Crystal record: RbK3In4Sb4H4 (R3m)

This crystal was derived from KInSbH (R3m) by replacing 25% of the K by Rb in an ordered pattern.

The geometry is from HSE06 (VASP, 520 eV cutoff) under symmetry constraints. Values from r2SCAN (VASP) and the machine-learned potential PET-OMat-S follow a separate relaxation.

Computing times, on virtual CPUs of a shared Intel Xeon server
Method | k-points | One run
HSE06 (VASP) | 2×2×2 | 6 min on 12 CPUs
r2SCAN (VASP) | 4×4×4 | 3.2 min on 8 CPUs
PBEsol0 (VASP) | 2×2×2 | 4.3 min on 8 CPUs
PET-OMat-S | n/a | under 1 s on 1 CPU
One run is the wall time to compute the 16-atom cell from scratch, at fixed geometry with those k-points, plus any analysis of its bands, orbitals and charges, which differs between methods. Semilocal runs correct the energies, forces and stresses of HSE06 (VASP) for a coarse k-mesh, and a single run's time leaves them out.

Spin-orbit coupling is left out of the properties listed below, though the crystal holds Sb. The HSE06 k-mesh is coarse, which can put its gap about 0.05 eV off.

data_RbK3In4Sb4H4
_symmetry_space_group_name_H-M 'R3m'
_symmetry_Int_Tables_number 160
_cell_length_a 9.152
_cell_length_b 9.152
_cell_length_c 19.728
_cell_angle_alpha 90
_cell_angle_beta 90
_cell_angle_gamma 120
loop_
_atom_site_label
_atom_site_fract_x
_atom_site_fract_y
_atom_site_fract_z
H1 0 0 0.6136
H2 0.3255 0.1628 0.2776
Rb1 0 0 0.0013
K1 0.0013 0.5007 0.0009
In1 0 0 0.5212
In2 0.3314 0.1657 0.1851
Sb1 0.1682 0.3364 0.1335
Sb2 0 0 0.8009

Property | Method and value
Band gap (eV) | HSE06 gives 1.44, r2SCAN gives 1.16
Formation energy (eV/atom) | HSE06 gives −0.335, r2SCAN gives −0.386, PET-OMat-S gives −0.267
Volume per atom (Å³) | HSE06 gives 29.81, r2SCAN gives 29.68, PET-OMat-S gives 30.53
Bulk modulus (GPa) | PET-OMat-S gives 20
Harmonic-mean electron mass (m_e) | r2SCAN gives 0.090

In HSE06 the gap is nearly direct in this ordered cell; the valence edge is mainly Sb p; the conduction edge is mainly In s and Sb s. The hybrid PBEsol0 in the program VASP disagrees on the band gap, giving 1.99 eV.

At 0 K, PET-OMat-S finds no imaginary vibration at the zone centre.